Relaxed structures: Ti3GeN2

In Ti3GeN2, every Ge atom was replaced by Si or Sn. Each began in the structure of Ti3GeN2, and the atoms and the lattice relaxed within its symmetry.

Ti3GeN2 (P63/mmc), relaxed in r2SCAN+SOC:
{"group": "P6_3/mmc", "cell": {"a": 2.999, "c": 17.876}, "sites": [["Ge", "2b", 0, 0, 0.25], ["N", "4f", "1/3", "2/3", 0.5686], ["Ti", "2a", 0, 0, 0], ["Ti", "4f", "1/3", "2/3", 0.1341]]}

Ti3SiN2 (P63/mmc), relaxed in r2SCAN+SOC:
{"group": "P6_3/mmc", "cell": {"a": 2.97, "c": 17.751}, "sites": [["N", "4f", "1/3", "2/3", 0.569], ["Si", "2b", 0, 0, 0.25], ["Ti", "2a", 0, 0, 0], ["Ti", "4f", "1/3", "2/3", 0.1367]]}

Ti3SnN2 (P63/mmc), relaxed in PBEsol:
{"group": "P6_3/mmc", "cell": {"a": 3.043, "c": 18.488}, "sites": [["N", "4f", "1/3", "2/3", 0.5658], ["Sn", "2b", 0, 0, 0.25], ["Ti", "2a", 0, 0, 0], ["Ti", "4f", "1/3", "2/3", 0.1251]]}

Ti3SnN2 (P63/mmc), relaxed in r2SCAN+SOC:
{"group": "P6_3/mmc", "cell": {"a": 3.057, "c": 18.675}, "sites": [["N", "4f", "1/3", "2/3", 0.5654], ["Sn", "2b", 0, 0, 0.25], ["Ti", "2a", 0, 0, 0], ["Ti", "4f", "1/3", "2/3", 0.1257]]}

Ti3SiN2 (P63/mmc), held on the lattice of Ti3GeN2, relaxed in r2SCAN:
{"group": "P6_3/mmc", "cell": {"a": 2.999, "c": 17.877}, "sites": [["N", "4f", "1/3", "2/3", 0.5689], ["Si", "2b", 0, 0, 0.25], ["Ti", "2a", 0, 0, 0], ["Ti", "4f", "1/3", "2/3", 0.1361]]}

Ti3SiN2 (P63/mmc), held on the lattice of Ti3GeN2, relaxed in PBEsol:
{"group": "P6_3/mmc", "cell": {"a": 2.975, "c": 17.809}, "sites": [["N", "4f", "1/3", "2/3", 0.569], ["Si", "2b", 0, 0, 0.25], ["Ti", "2a", 0, 0, 0], ["Ti", "4f", "1/3", "2/3", 0.1355]]}

Ti3SiN2 (P63/mmc), held on the lattice of Ti3GeN2, relaxed in r2SCAN+SOC:
{"group": "P6_3/mmc", "cell": {"a": 2.999, "c": 17.877}, "sites": [["N", "4f", "1/3", "2/3", 0.5689], ["Si", "2b", 0, 0, 0.25], ["Ti", "2a", 0, 0, 0], ["Ti", "4f", "1/3", "2/3", 0.1361]]}
